Relaxed structures: Cd2Zn5S5Se2

The amount of Sb in Cd2Zn5S5Se2 was varied, by putting it in place of one Se atom (next to 1 Cd and 3 Zn) in cells of 56 and 28 atoms. In each cell the atoms and the lattice relaxed.

Cd2Zn5S5Se2 (R3m), relaxed in vdW-DF3-opt2 (Quantum ESPRESSO):
{"group": "R3m", "cell": {"a": 3.956, "c": 68.434}, "sites": [["Cd", "3a", 0, 0, 0.5706], ["Cd", "3a", 0, 0, 0.7149], ["S", "3a", 0, 0, 0.0334], ["S", "3a", 0, 0, 0.1781], ["S", "3a", 0, 0, 0.3225], ["S", "3a", 0, 0, 0.7519], ["S", "3a", 0, 0, 0.889], ["Se", "3a", 0, 0, 0.4648], ["Se", "3a", 0, 0, 0.6091], ["Zn", "3a", 0, 0, 0.144], ["Zn", "3a", 0, 0, 0.2884], ["Zn", "3a", 0, 0, 0.4289], ["Zn", "3a", 0, 0, 0.855], ["Zn", "3a", 0, 0, 0.9994]]}

Sb substituting for Se (next to 1 Cd and 3 Zn) in Cd2Zn5S5Se2 (R3m), 12.5% Sb, spin-polarized, relaxed in r2SCAN (our DFT code):
56
Lattice="3.9561 6.8518 0.0002 -3.9561 6.8518 0.0002 0 4.5684 22.9561" pbc="T T T"
Zn -1.972 3.43 0.01
Zn 1.972 3.43 0.01
Zn 0 6.845 0.01
S 0 4.568 0.747
S -1.999 7.982 0.683
S 1.999 7.982 0.683
S 0 11.444 0.683
Zn -2.032 7.963 2.999
Zn 2.032 7.963 2.999
Zn 0 11.482 2.999
Zn 0 4.568 3.078
Se 0 2.284 3.968
Se -1.978 5.71 3.968
Se 1.978 5.71 3.968
Sb 0 9.136 4.07
Cd 0 2.291 6.641
Cd -1.972 5.707 6.642
Cd 1.972 5.707 6.642
Cd 0 9.136 6.782
S 0 13.704 7.649
S 0 6.815 7.719
S -2.01 10.296 7.719
S 2.01 10.296 7.719
Zn 0 6.833 10.035
Zn -1.994 10.287 10.035
Zn 1.994 10.287 10.035
Zn 0 13.704 9.989
S -1.982 7.991 10.719
S 1.982 7.991 10.719
S 0 11.425 10.719
S 0 4.568 10.773
Zn -1.982 7.992 13.045
Zn 1.982 7.992 13.045
Zn 0 11.425 13.045
Zn 0 4.568 13.091
Se 0 9.136 13.897
Se -1.972 12.566 13.924
Se 1.972 12.566 13.924
Se 0 15.98 13.924
Zn 0 9.136 16.343
Zn -1.973 12.565 16.368
Zn 1.973 12.565 16.368
Zn 0 15.982 16.368
S 0 6.857 17.069
S -1.974 10.276 17.069
S 1.974 10.276 17.069
S 0 13.704 17.099
Cd 0 6.867 19.599
Cd -1.966 10.271 19.599
Cd 1.966 10.271 19.599
Cd 0 13.704 19.635
S 0 4.568 20.574
S -1.973 7.997 20.64
S 1.973 7.997 20.64
S 0 11.414 20.64
Zn 0 4.569 22.885

Sb substituting for Se (next to 1 Cd and 3 Zn) in Cd2Zn5S5Se2 (R3m), 12.5% Sb, spin-polarized, relaxed in PBEsol (our DFT code):
56
Lattice="3.9282 6.8035 0.0003 -3.9282 6.8035 0.0003 0 4.5368 22.7878" pbc="T T T"
Zn -1.957 3.406 0.01
Zn 1.957 3.406 0.01
Zn 0 6.796 0.01
S 0 4.536 0.741
S -1.985 7.926 0.673
S 1.985 7.926 0.673
S 0 11.363 0.673
Zn -2.015 7.908 2.975
Zn 2.015 7.908 2.975
Zn 0 11.398 2.975
Zn 0 4.536 3.06
Se 0 2.266 3.945
Se -1.966 5.671 3.945
Se 1.966 5.671 3.945
Sb 0 9.071 4.047
Cd 0 2.274 6.591
Cd -1.959 5.667 6.591
Cd 1.959 5.667 6.591
Cd 0 9.072 6.738
S 0 13.607 7.587
S 0 6.766 7.656
S -1.996 10.224 7.656
S 1.996 10.224 7.656
Zn 0 13.608 9.913
Zn 0 6.785 9.96
Zn -1.981 10.216 9.96
Zn 1.981 10.216 9.96
S -1.968 7.936 10.634
S 1.968 7.936 10.634
S 0 11.345 10.634
S 0 4.536 10.692
Zn -1.968 7.936 12.947
Zn 1.968 7.936 12.947
Zn 0 11.345 12.947
Zn 0 4.537 12.997
Se 0 9.072 13.798
Se -1.957 12.478 13.826
Se 1.957 12.478 13.826
Se 0 15.867 13.826
Zn 0 9.072 16.232
Zn -1.959 12.477 16.259
Zn 1.959 12.477 16.259
Zn 0 15.869 16.26
S 0 6.809 16.948
S -1.96 10.204 16.948
S 1.96 10.204 16.948
S 0 13.608 16.981
Cd 0 6.819 19.455
Cd -1.951 10.199 19.455
Cd 1.951 10.199 19.455
Cd 0 13.608 19.493
S 0 4.536 20.415
S -1.958 7.942 20.485
S 1.958 7.942 20.485
S 0 11.334 20.485
Zn 0 4.537 22.714

Sb substituting for Se (next to 1 Cd and 3 Zn) in Cd2Zn5S5Se2 (R3m), 25% Sb, relaxed in r2SCAN (our DFT code):
28
Lattice="1.9755 3.4216 0 1.9755 -3.4216 0 0 -2.2811 -46.2665" pbc="T T T"
Zn 1.975 1.141 -46.17
S 1.975 -1.141 -45.455
Zn 1.975 -1.141 -43.134
Se 1.975 -3.422 -42.261
Cd 1.975 -3.422 -39.632
S 1.975 1.141 -38.608
Zn 1.975 1.141 -36.289
S 1.975 -1.141 -35.574
Zn 1.975 -1.141 -33.253
Se 1.975 -3.422 -32.387
Zn 1.975 -3.422 -29.945
S 1.975 1.141 -29.225
Cd 1.975 1.141 -26.696
S 1.975 -1.141 -25.672
Zn 1.975 -1.141 -23.352
S 1.975 -3.422 -22.636
Zn 1.975 -3.422 -20.337
Sb 1.975 1.141 -19.011
Cd 1.975 1.141 -16.205
S 1.975 -1.141 -15.157
Zn 1.975 -1.141 -12.837
S 1.975 -3.422 -12.123
Zn 1.975 -3.422 -9.802
Se 1.975 1.141 -8.935
Zn 1.975 1.141 -6.494
S 1.975 -1.141 -5.773
Cd 1.975 -1.141 -3.245
S 1.975 -3.422 -2.221

Sb substituting for Se (next to 1 Cd and 3 Zn) in Cd2Zn5S5Se2 (R3m), 25% Sb, relaxed in PBEsol (our DFT code):
28
Lattice="1.9612 3.3969 0 1.9612 -3.3969 0 0 -2.2647 -45.9432" pbc="T T T"
Zn 1.961 1.132 -45.847
S 1.961 -1.132 -45.142
Zn 1.961 -1.132 -42.833
Se 1.961 -3.397 -41.962
Cd 1.961 -3.397 -39.355
S 1.961 1.132 -38.345
Zn 1.961 1.132 -36.038
S 1.961 -1.132 -35.332
Zn 1.961 -1.132 -33.024
Se 1.961 -3.397 -32.158
Zn 1.961 -3.397 -29.727
S 1.961 1.132 -29.018
Cd 1.961 1.132 -26.512
S 1.961 -1.132 -25.501
Zn 1.961 -1.133 -23.193
S 1.961 -3.397 -22.485
Zn 1.961 -3.397 -20.199
Sb 1.961 1.132 -18.864
Cd 1.961 1.132 -16.088
S 1.961 -1.132 -15.054
Zn 1.961 -1.132 -12.747
S 1.961 -3.397 -12.041
Zn 1.961 -3.397 -9.732
Se 1.961 1.132 -8.867
Zn 1.961 1.132 -6.436
S 1.961 -1.132 -5.727
Cd 1.961 -1.132 -3.221
S 1.961 -3.397 -2.211

Sb substituting for Se (next to 1 Cd and 3 Zn) in Cd2Zn5S5Se2 (R3m), 25% Sb, relaxed in vdW-DF3-opt2 (Quantum ESPRESSO):
28
Lattice="1.9755 3.4217 0 1.9755 -3.4217 0 0 -2.2812 -46.3035" pbc="T T T"
Zn 1.976 1.141 -46.205
S 1.976 -1.141 -45.495
Zn 1.976 -1.141 -43.171
Se 1.976 -3.422 -42.295
Cd 1.976 -3.422 -39.667
S 1.976 1.141 -38.637
Zn 1.976 1.141 -36.317
S 1.976 -1.141 -35.607
Zn 1.976 -1.141 -33.284
Se 1.976 -3.422 -32.413
Zn 1.976 -3.422 -29.967
S 1.976 1.141 -29.251
Cd 1.976 1.141 -26.724
S 1.976 -1.141 -25.694
Zn 1.976 -1.141 -23.372
S 1.976 -3.422 -22.657
Zn 1.976 -3.422 -20.353
Sb 1.976 1.141 -19.02
Cd 1.976 1.141 -16.221
S 1.976 -1.141 -15.165
Zn 1.976 -1.141 -12.843
S 1.976 -3.422 -12.132
Zn 1.976 -3.422 -9.809
Se 1.976 1.141 -8.938
Zn 1.976 1.141 -6.492
S 1.976 -1.141 -5.777
Cd 1.976 -1.141 -3.25
S 1.976 -3.422 -2.221
